MgZnGeSiO6 (R3)

MgZnGeSiO6 was modelled from Zn2GeSiO6 (R3; itself made from ZnGeO3 by substitution) by replacing 50% of the Zn by Mg in an ordered pattern.

Method
The geometry is from PBE (VASP, 520 eV cutoff) under symmetry constraints. Single-point runs followed with G0W0@PBE (VASP). Values from the machine-learned potential MACE-MPA-0 follow a separate relaxation.

Computing times, on virtual CPUs of a shared server
Method | k-points | One run
PBE (VASP) | 6×6×6 | not given
MS2 (GPAW) | 6×6×6 | 9.1 min on 4 CPUs
HSE06@PBE (GPAW) | 3×3×3 | 1.8 min on 2 CPUs
G0W0@PBE (VASP) | 3×3×3 | not given
MACE-MPA-0 | n/a | under 1 s on 1 CPU
One run is the wall time to compute the 10-atom cell from scratch, at fixed geometry with those k-points, plus any analysis of its bands, orbitals and charges, which differs between methods.

The G0W0@PBE gap is rough, as its k-mesh is coarse.

Structure
{"space_group": "R3 (No. 146, hexagonal axes)", "abc_angstrom": [4.912, 4.912, 13.896], "angles": [90, 90, 120], "sites": [["O", "9b", 0.304, 0.0151, 0.2387], ["O", "9b", 0.3325, 0.285, 0.0894], ["Si", "3a", 0, 0, 0.1582], ["Mg", "3a", 0, 0, 0.6414], ["Zn", "3a", 0, 0, 0.3707], ["Ge", "3a", 0, 0, 0.8451]]}

Mg has 6 O at 2.03 to 2.21 Å; Zn has 6 O at 2.01 to 2.34 Å; Si has 6 O at 1.80 to 1.84 Å.

Properties
Band gap (eV): PBE gives 3.37, G0W0@PBE gives 5.52
Formation energy (eV/atom): PBE gives −2.131, MACE-MPA-0 gives −2.283
Volume per atom (Å³): PBE gives 9.68, MACE-MPA-0 gives 9.67
Bulk modulus (GPa): MACE-MPA-0 gives 172
Harmonic-mean electron mass (m_e): PBE gives 0.324

In PBE the gap is indirect; the valence edge is mainly O p.

Stability
At 0 K, MACE-MPA-0 finds no imaginary vibration in a supercell of 80 atoms. Its PBE energy of mixing from Zn2GeSiO6 and Mg2GeSiO6 in the R3 structure is −5 meV/atom.